Relaxed structures: Pt8PdAl2

Films of Pt8PdAl2 were cut with (001) or (100) faces. Each has the bulk's composition, and bare surfaces. Indices refer to the conventional cell of the ordered crystal (C2/m). The in-plane lattice was held at the bulk's, and all atoms relaxed.

Pt8PdAl2 (C2/m), relaxed in r2SCAN+SOC:
{"group": "C2/m", "cell": {"a": 14.003, "b": 3.918, "c": 6.254, "beta": 107.12}, "sites": [["Al", "4i", 0.2234, 0.5, 0.6533], ["Pd", "2a", 0, 0, 0], ["Pt", "4i", 0.0471, 0.5, 0.7266], ["Pt", "4i", 0.0999, 0, 0.4651], ["Pt", "4i", 0.1493, 0.5, 0.2156], ["Pt", "4i", 0.18, 0, 0.9231]]}

The (001) surface of Pt8PdAl2 (C2/m), 11.9 Å film, relaxed in r2SCAN+SOC:
22
Lattice="7.2703 0.0023 0 -1.0567 3.7723 0 0 0 24.4637" pbc="T T F"
Pt 2.249 0.63 6.658
Al 4.86 1.361 7.314
Pt 0.156 2.078 7.551
Pt 2.873 2.839 7.974
Pt 5.421 3.553 8.608
Pd 1.728 0.484 9.298
Pt 4.312 1.208 9.762
Pt -0.421 1.916 10.495
Pt 2.349 2.692 10.898
Al 4.871 3.399 11.267
Pt 1.214 0.34 11.992
Pt 4.082 1.143 12.471
Al 6.638 1.859 13.196
Pt 1.89 2.564 13.566
Pt 4.66 3.339 13.968
Pt 0.983 0.275 14.702
Pd 3.567 0.999 15.166
Pt 6.088 1.705 15.856
Pt 1.366 2.417 16.489
Pt 4.082 3.178 16.912
Al 0.435 0.122 17.15
Pt 3.047 0.853 17.805

The (100) surface of Pt8PdAl2 (C2/m), 13.3 Å film, relaxed in r2SCAN:
22
Lattice="6.2644 0 0 0 3.9183 0 0 0 25.6128" pbc="T T F"
Al 1.114 0 6.741
Pt 5.604 1.959 7.054
Pt 3.642 0 7.42
Pt 1.867 1.959 8.1
Pt 6.116 0 8.877
Pd 4.22 1.959 9.436
Pt 2.315 0 10.097
Pt 0.436 1.959 10.808
Pt 4.951 0 11.487
Pt 3.011 1.959 11.857
Al 1.127 0 12.426
Al 5.225 1.959 13.187
Pt 3.34 0 13.755
Pt 1.401 1.959 14.126
Pt 5.915 0 14.805
Pt 4.036 1.959 15.515
Pd 2.131 0 16.177
Pt 0.235 1.959 16.736
Pt 4.484 0 17.513
Pt 2.709 1.959 18.193
Pt 0.748 0 18.558
Al 5.238 1.959 18.871

The (100) surface of Pt8PdAl2 (C2/m), 13.3 Å film, relaxed in PBEsol:
22
Lattice="6.2183 0 0 0 3.9034 0 0 0 25.6128" pbc="T T F"
Al 1.09 0 6.739
Pt 5.536 1.952 7.089
Pt 3.609 0 7.476
Pt 1.83 1.952 8.135
Pt 6.059 0 8.896
Pd 4.182 1.952 9.458
Pt 2.301 0 10.097
Pt 0.427 1.952 10.798
Pt 4.895 0 11.471
Pt 2.968 1.952 11.863
Al 1.114 0 12.431
Al 5.19 1.952 13.182
Pt 3.336 0 13.75
Pt 1.41 1.952 14.142
Pt 5.877 0 14.815
Pt 4.003 1.952 15.516
Pd 2.123 0 16.155
Pt 0.246 1.952 16.717
Pt 4.475 0 17.478
Pt 2.695 1.952 18.137
Pt 0.768 0 18.524
Al 5.215 1.952 18.874

The (100) surface of Pt8PdAl2 (C2/m), 13.3 Å film, relaxed in r2SCAN+SOC:
22
Lattice="6.2539 0 0 0 3.9175 0 0 0 25.6128" pbc="T T F"
Al 1.092 0 6.73
Pt 5.579 1.959 7.055
Pt 3.626 0 7.433
Pt 1.843 1.959 8.1
Pt 6.091 0 8.88
Pd 4.202 1.959 9.437
Pt 2.307 0 10.09
Pt 0.432 1.959 10.802
Pt 4.93 0 11.475
Pt 2.989 1.959 11.86
Al 1.12 0 12.432
Al 5.221 1.959 13.181
Pt 3.351 0 13.753
Pt 1.411 1.959 14.137
Pt 5.908 0 14.811
Pt 4.034 1.959 15.523
Pd 2.138 0 16.176
Pt 0.249 1.959 16.732
Pt 4.497 0 17.513
Pt 2.714 1.959 18.18
Pt 0.761 0 18.558
Al 5.249 1.959 18.883
